Relaxed structures: LaBi3Fe4O12

One point defect at a time was put into LaBi3Fe4O12: Bi vacancy (site 2 of 3); Fe-on-Bi antisite (site 2 of 3); Bi vacancy (site 3 of 3). The perfect cell has 40 atoms. Its lattice was held, and the atoms relaxed.

LaBi3Fe4O12 (Pm), spin-polarized, relaxed in r2SCAN:
{"group": "Pm", "cell": {"a": 5.466, "b": 7.854, "c": 5.665, "beta": 90.47}, "sites": [["Bi", "1a", 0.5177, 0, 0.4941], ["Bi", "1b", 0.0167, 0.5, 0.0916], ["Bi", "1b", 0.5027, 0.5, 0.5893], ["Fe", "2c", 0.0093, 0.2518, 0.5418], ["Fe", "2c", 0.51, 0.2508, 0.0427], ["La", "1a", 0.9975, 0, 0.9958], ["O", "1a", 0.109, 0, 0.564], ["O", "1a", 0.432, 0, 0.0649], ["O", "1b", 0.6097, 0.5, 0.0073], ["O", "1b", 0.9106, 0.5, 0.5168], ["O", "2c", 0.2029, 0.2964, 0.8451], ["O", "2c", 0.3151, 0.2971, 0.3435], ["O", "2c", 0.7078, 0.1997, 0.7407], ["O", "2c", 0.8131, 0.2112, 0.2426]]}

LaBi3Fe4O12 (Pm), spin-polarized, relaxed in PBEsol (doubtful):
{"group": "Pm", "cell": {"a": 5.398, "b": 7.639, "c": 5.477, "beta": 90.32}, "sites": [["Bi", "1a", 0.5238, 0, 0.4964], ["Bi", "1b", 0.0167, 0.5, 0.0979], ["Bi", "1b", 0.5021, 0.5, 0.5916], ["Fe", "2c", 0.0106, 0.2489, 0.5431], ["Fe", "2c", 0.5103, 0.2499, 0.0407], ["La", "1a", 0.0055, 0, 0.0037], ["O", "1a", 0.0882, 0, 0.5486], ["O", "1a", 0.4525, 0, 0.0543], ["O", "1b", 0.5857, 0.5, 0.0205], ["O", "1b", 0.9301, 0.5, 0.5245], ["O", "2c", 0.2149, 0.287, 0.8253], ["O", "2c", 0.2898, 0.289, 0.3324], ["O", "2c", 0.7269, 0.2098, 0.7467], ["O", "2c", 0.8013, 0.2158, 0.2614]]}

A neutral Bi vacancy (site 2 of 3) in LaBi3Fe4O12 (Pm), 40-atom cell, spin-polarized, relaxed in r2SCAN:
39
Lattice="-5.4194 0 -5.6651 5.5133 0 -5.665 5.4663 -7.8536 0" pbc="T T T"
La 5.586 -7.849 -11.27
O 3.194 -3.927 -10.912
O 4.359 -6.272 -9.811
O 1.785 -2.045 -9.394
Bi 2.886 -7.561 -8.59
Bi 2.886 -0.293 -8.59
O 0.116 -3.927 -8.516
O 5.168 -3.927 -8.424
Fe 5.668 -5.866 -8.203
Fe 0.032 -1.959 -8.227
O 0.493 -0.023 -8.2
Bi 2.57 -3.927 -8.094
O 4.033 -6.219 -7.071
O 4.033 -1.634 -7.071
O -1.312 -1.665 -6.921
O 1.366 -5.589 -6.719
O 1.366 -2.265 -6.719
O 6.686 -5.746 -6.559
Fe 8.324 -5.79 -5.555
O 3.235 -3.927 -5.644
Fe -2.608 -2.063 -5.555
La 0.073 -0.005 -5.605
Fe 2.805 -5.881 -5.43
Fe 2.805 -1.972 -5.43
O 2.531 -7.793 -5.3
O 2.531 -0.06 -5.3
Bi 5.391 -3.927 -5.122
Bi 0.205 -3.927 -4.946
O 4.455 -6.002 -4.303
O 4.455 -1.851 -4.303
O -1.155 -1.581 -4.146
O 1.453 -5.589 -4.014
O 1.453 -2.265 -4.014
O 7.204 -5.809 -3.729
Fe 5.452 -5.894 -2.562
O 5.913 -7.83 -2.535
Fe 0.155 -1.987 -2.538
O 4.107 -6.188 -1.256
O 1.172 -2.108 -0.894

A neutral Bi vacancy (site 2 of 3) in LaBi3Fe4O12 (Pm), 40-atom cell, spin-polarized, relaxed in PBEsol (doubtful):
39
Lattice="-5.3601 0 -5.4851 5.4365 0 -5.4694 5.3983 -7.6394 0.0079" pbc="T T T"
La 5.542 -7.618 -10.841
O 4.255 -6.028 -9.427
O 1.571 -2.191 -9.242
Bi 2.92 -7.634 -8.224
O 5.155 -3.82 -8.07
Fe 5.544 -5.725 -7.955
Fe 0.057 -1.966 -7.967
O 0.482 -0.026 -7.945
Bi 2.701 -3.82 -7.812
O 4.011 -6.028 -6.782
O 4.011 -1.611 -6.782
O -1.328 -1.607 -6.728
O 1.317 -5.434 -6.517
O 1.317 -2.206 -6.517
O 6.636 -5.547 -6.42
O 3.145 -3.82 -5.375
La 0.105 -0.022 -5.371
Fe 8.211 -5.672 -5.329
Fe -2.586 -1.968 -5.345
O 7.912 -7.629 -5.16
Fe 2.796 -5.7 -5.239
O -2.269 -3.82 -5.229
Fe 2.796 -1.939 -5.239
O -2.885 -0.01 -5.176
Bi 5.613 -3.82 -5.014
Bi 0.203 -3.82 -4.914
O 4.253 -6.018 -3.983
O -1.182 -1.611 -3.957
O 4.253 -1.621 -3.983
O 1.429 -5.55 -3.858
O 1.429 -2.089 -3.858
O 6.931 -5.448 -3.757
Bi -2.517 -0.006 -2.755
O 5.214 -3.82 -2.629
O 5.842 -7.613 -2.46
Fe 5.417 -5.674 -2.482
Fe 0.107 -1.915 -2.485
O 4.032 -6.033 -1.243
O 1.2 -2.093 -0.951

A neutral Fe-on-Bi antisite (site 2 of 3) in LaBi3Fe4O12 (Pm), 40-atom cell, spin-polarized, relaxed in r2SCAN:
40
Lattice="-5.4194 0 -5.6651 5.5133 0 -5.665 5.4663 -7.8536 0" pbc="T T T"
O 4.534 -6.103 -9.977
O 1.762 -2.38 -9.4
Bi 2.923 -7.801 -8.523
Fe 5.659 -5.809 -8.254
O 5.052 -3.927 -8.341
Fe 0.091 -1.966 -8.285
O 6.145 -7.824 -8.164
Bi 2.849 -3.927 -7.927
O 3.899 -6.228 -7.123
O 3.899 -1.625 -7.123
O -1.505 -1.437 -7.099
O 6.565 -5.589 -6.465
O 1.134 -5.495 -6.519
O 1.134 -2.358 -6.519
O -2.155 -3.927 -6.049
La 5.49 -7.847 -5.695
O 3.384 -3.927 -5.615
Fe 8.29 -5.899 -5.524
Fe -2.643 -1.954 -5.524
Fe 2.85 -5.854 -5.38
Fe 2.85 -2 -5.38
O 2.388 -7.811 -5.272
Bi 0.01 -3.927 -5.264
O 2.388 -0.043 -5.272
Bi 5.668 -3.927 -5.147
O 4.465 -6.251 -4.26
O -0.979 -1.75 -4.312
O 4.465 -1.603 -4.26
O 7.182 -5.474 -3.735
O 1.927 -5.353 -3.492
O 1.927 -2.501 -3.492
Bi -2.59 -0.052 -2.858
O 4.777 -3.927 -2.741
Fe 5.51 -5.888 -2.62
Fe 0.145 -2.045 -2.589
Fe 2.866 -3.927 -2.494
O 0.632 -0.03 -2.499
O 3.915 -6.417 -1.434
O 1.052 -2.265 -0.8
La -0.023 -0.006 -0.03

A neutral Fe-on-Bi antisite (site 2 of 3) in LaBi3Fe4O12 (Pm), 40-atom cell, spin-polarized, relaxed in PBEsol (doubtful):
40
Lattice="-5.3601 0 -5.4851 5.4365 0 -5.4694 5.3983 -7.6394 0.0079" pbc="T T T"
La 0.084 -0.005 -10.936
O 4.478 -5.843 -9.573
O 1.592 -2.275 -9.155
Bi -2.54 -0.053 -8.253
O 5.942 -7.566 -7.984
O 5.082 -3.82 -8.005
Fe 0.078 -1.901 -7.981
Fe 5.554 -5.679 -7.929
Bi 2.776 -3.82 -7.678
O 3.967 -6.001 -6.899
O 3.967 -1.639 -6.899
O -1.393 -1.493 -6.846
O 1.202 -5.453 -6.43
O 1.202 -2.186 -6.43
O 6.511 -5.52 -6.33
O -2.189 -3.82 -5.735
La 5.444 -7.635 -5.451
O 3.159 -3.82 -5.362
Fe -2.622 -1.93 -5.353
Fe 8.174 -5.709 -5.337
Fe 2.789 -5.701 -5.234
Fe 2.789 -1.939 -5.234
O 2.467 -7.608 -5.138
O 2.467 -0.031 -5.138
Bi 0.016 -3.82 -4.941
Bi 5.548 -3.82 -4.935
O -0.959 -1.796 -4.104
O 4.332 -6.04 -4.036
O 4.332 -1.599 -4.036
O 6.952 -5.365 -3.67
O 1.789 -5.296 -3.363
O 1.789 -2.343 -3.363
Bi 2.82 -7.587 -2.768
O 4.818 -3.82 -2.624
Fe 5.438 -5.738 -2.496
Fe 0.118 -1.961 -2.46
O 0.506 -0.074 -2.515
Fe 2.845 -3.82 -2.403
O 3.967 -6.146 -1.361
O 1.074 -2.119 -0.861

A neutral Bi vacancy (site 3 of 3) in LaBi3Fe4O12 (Pm), 40-atom cell, spin-polarized, relaxed in r2SCAN:
39
Lattice="-5.4194 0 -5.6651 5.5133 0 -5.665 5.4663 -7.8536 0" pbc="T T T"
O 4.365 -6.26 -9.84
O 1.604 -2.346 -9.556
Fe 5.587 -5.859 -8.33
O 5.21 -3.927 -8.247
Fe 0.203 -1.987 -8.237
O 0.461 -0.003 -8.18
Bi 3.029 -3.927 -7.831
O -1.498 -1.719 -7.1
O 4.016 -6.103 -7.043
O 4.016 -1.751 -7.043
O 1.319 -5.735 -6.68
O 1.319 -2.119 -6.68
O 6.709 -5.652 -6.6
La 0.058 -0.001 -5.678
O -2.419 -3.927 -5.633
O 3.225 -3.927 -5.588
Fe 2.774 -5.854 -5.452
Fe 2.774 -2 -5.452
Fe 8.34 -5.871 -5.399
Fe -2.592 -1.982 -5.399
O 7.934 -7.81 -5.302
O -2.999 -0.044 -5.302
Bi 5.851 -3.927 -5.205
O 4.311 -6.278 -4.19
O -1.148 -1.594 -4.175
O 4.311 -1.576 -4.19
O 7.024 -5.507 -3.891
O 1.727 -5.806 -3.72
O 1.727 -2.047 -3.72
Bi 2.894 -7.669 -2.954
Bi 2.894 -0.185 -2.954
O 5.09 -3.927 -2.748
Fe 0.074 -1.995 -2.665
Fe 5.622 -5.866 -2.572
O 5.88 -7.851 -2.515
Bi 2.936 -3.927 -2.231
O 3.922 -6.134 -1.435
O 1.196 -2.201 -0.935
La 5.478 -7.853 -0.013

A neutral Bi vacancy (site 3 of 3) in LaBi3Fe4O12 (Pm), 40-atom cell, spin-polarized, relaxed in PBEsol (doubtful):
39
Lattice="-5.3601 0 -5.4851 5.4365 0 -5.4694 5.3983 -7.6394 0.0079" pbc="T T T"
O 4.263 -5.994 -9.445
O 1.567 -2.222 -9.255
Fe 5.462 -5.69 -8.013
Fe 0.133 -1.947 -7.967
O 5.839 -7.637 -7.947
O 5.174 -3.82 -7.94
Bi 2.79 -3.82 -7.681
O -1.405 -1.652 -6.794
O 4.034 -5.953 -6.74
O 4.034 -1.686 -6.74
O 1.367 -5.539 -6.553
O 1.367 -2.1 -6.553
O 6.69 -5.479 -6.453
La 0.063 -7.592 -5.418
O -2.375 -3.82 -5.375
La 0.063 -0.048 -5.418
Fe 2.771 -5.7 -5.291
O 3.113 -3.82 -5.335
Fe 2.771 -1.939 -5.291
Fe 8.246 -5.67 -5.216
Fe -2.55 -1.97 -5.232
O 7.882 -7.618 -5.134
Bi 5.649 -3.82 -5.084
O -2.914 -0.021 -5.149
O 4.267 -6.043 -4.006
O -1.174 -1.646 -3.976
O 4.267 -1.597 -4.006
O 6.927 -5.418 -3.77
O 1.663 -5.605 -3.641
O 1.663 -2.034 -3.641
Bi 2.79 -7.51 -2.786
Bi 2.79 -0.13 -2.786
O 5.091 -3.82 -2.631
Fe 5.493 -5.693 -2.481
Fe 0.026 -1.949 -2.544
O 0.402 -0.003 -2.477
Bi 2.719 -3.82 -2.293
O 3.955 -5.987 -1.309
O 1.253 -2.16 -0.984
